Relaxed structures: Ag3TeSe4

Films of Ag3TeSe4 were cut with (010) or (110) faces. Each has the bulk's composition, and bare surfaces. Indices refer to the conventional cell of the ordered crystal (Pmn21). The in-plane lattice was held at the bulk's, and all atoms relaxed.

Ag3TeSe4 (Pmn21), relaxed in PBEsol:
{"group": "Pmn2_1", "cell": {"a": 8.518, "b": 7.244, "c": 6.988}, "sites": [["Ag", "2a", 0, 0.8508, 0.0053], ["Ag", "4b", 0.2451, 0.6735, 0.5174], ["Se", "2a", 0, 0.1846, 0.8848], ["Se", "2a", 0, 0.831, 0.3749], ["Se", "4b", 0.2361, 0.6606, 0.8838], ["Te", "2a", 0, 0.1728, 0.5037]]}

The (010) surface of Ag3TeSe4 (Pmn21), 14.5 Å film, relaxed in r2SCAN:
32
Lattice="6.9804 0 0 0 8.7992 0 0 0 25.1601" pbc="T T F"
Se 2.819 4.4 6.829
Se 6.532 2.359 6.861
Se 6.532 6.441 6.861
Ag 4.061 2.278 7.612
Ag 4.061 6.521 7.612
Ag 0.106 0 8.084
Se 2.827 0 8.107
Te 0.437 4.4 8.1
Ag 3.209 4.4 9.539
Se 5.699 4.4 10.35
Se 5.883 0 10.463
Te 3.313 0 10.598
Se 2.391 2.529 11.187
Se 2.391 6.27 11.187
Ag 6.776 2.323 11.48
Ag 6.776 6.476 11.48
Ag 3.286 2.076 13.68
Ag 3.286 6.723 13.68
Se 5.881 1.871 13.973
Se 5.881 6.929 13.973
Te 6.803 4.4 14.562
Se 2.393 4.4 14.697
Se 2.209 0 14.81
Ag 6.7 0 15.621
Te 3.927 0 17.06
Ag 3.596 4.4 17.076
Se 6.317 4.4 17.053
Ag 0.571 2.122 17.548
Ag 0.571 6.678 17.548
Se 6.309 0 18.331
Se 3.042 2.041 18.299
Se 3.042 6.758 18.299

The (010) surface of Ag3TeSe4 (Pmn21), 14.5 Å film, relaxed in PBEsol:
32
Lattice="6.9862 0 0 0 8.5195 0 0 0 25.1601" pbc="T T F"
Se 2.806 4.26 6.936
Se 6.527 2.262 7.023
Se 6.527 6.258 7.023
Ag 4.087 2.234 7.699
Ag 4.087 6.285 7.699
Ag 0.328 0 8.054
Se 2.927 0 8.215
Te 0.441 4.26 8.358
Ag 3.252 4.26 9.617
Se 5.996 0 10.325
Se 5.658 4.26 10.53
Te 3.386 0 10.744
Se 2.237 2.443 11.198
Se 2.237 6.077 11.198
Ag 6.685 2.147 11.562
Ag 6.685 6.372 11.562
Ag 3.192 2.112 13.598
Ag 3.192 6.407 13.598
Se 5.73 1.817 13.962
Se 5.73 6.703 13.962
Te 6.879 4.26 14.416
Se 2.165 0 14.63
Se 2.503 4.26 14.835
Ag 6.745 0 15.543
Te 3.934 0 16.802
Se 6.42 4.26 16.945
Ag 3.821 4.26 17.106
Ag 0.594 2.025 17.461
Ag 0.594 6.494 17.461
Se 3.034 1.998 18.137
Se 3.034 6.522 18.137
Se 6.299 0 18.225

The (110) surface of Ag3TeSe4 (Pmn21), 11.0 Å film, relaxed in r2SCAN:
32
Lattice="11.4223 0 0 0 6.9804 0 0 0 23.3153" pbc="T T F"
Te 7.01 6.938 6.567
Se 7.214 2.467 6.888
Se 0.013 2.709 7.347
Se 4.752 6.188 7.368
Ag 5.055 3.591 7.698
Se 8.73 5.918 8.205
Ag 10.791 0.504 8.521
Ag 9.273 3.046 8.645
Se 3.218 2.905 9.444
Ag 3.643 0.338 9.643
Ag 0.627 3.002 9.679
Se 1.175 6.234 10.074
Ag 8.04 0.3 10.34
Se 8.124 2.857 10.945
Te 5.579 3.601 10.927
Se 5.646 6.236 11.115
Se 0.618 2.746 12.2
Te 0.686 0.111 12.388
Se 9.563 6.347 12.37
Ag 9.647 3.79 12.975
Se 5.089 2.743 13.242
Ag 5.637 6.492 13.637
Ag 2.622 3.828 13.672
Se 3.047 6.396 13.871
Ag 8.414 6.536 14.67
Ag 6.896 3.994 14.794
Se 8.957 2.427 15.11
Ag 1.21 0.101 15.617
Se 1.513 2.698 15.947
Se 6.251 6.199 15.969
Se 10.473 5.958 16.427
Te 10.677 3.448 16.748

The (110) surface of Ag3TeSe4 (Pmn21), 11.0 Å film, relaxed in PBEsol:
32
Lattice="11.1827 0 0 0 6.9862 0 0 0 23.3153" pbc="T T F"
Te 6.869 6.942 6.683
Se 7.086 2.485 6.963
Se 11.179 2.696 7.391
Se 4.626 6.147 7.521
Ag 5.008 3.62 7.825
Se 8.639 5.892 8.262
Ag 10.589 0.537 8.614
Ag 9.058 3.055 8.699
Se 3.132 2.866 9.473
Ag 3.558 0.337 9.707
Ag 0.565 3.06 9.714
Se 1.171 6.231 10.062
Ag 7.939 0.269 10.35
Te 5.41 3.639 10.919
Se 7.951 2.787 10.956
Se 5.559 6.32 11.112
Se 0.574 2.826 12.203
Te 0.723 0.146 12.396
Se 9.365 6.28 12.359
Ag 9.377 3.762 12.965
Se 4.962 2.738 13.254
Ag 2.575 3.83 13.608
Ag 5.569 6.553 13.601
Se 3.002 6.359 13.842
Ag 8.258 6.548 14.616
Ag 6.727 4.03 14.701
Se 8.677 2.399 15.054
Ag 1.125 0.127 15.49
Se 1.507 2.654 15.794
Se 6.137 6.189 15.924
Se 10.23 5.979 16.353
Te 10.447 3.449 16.632
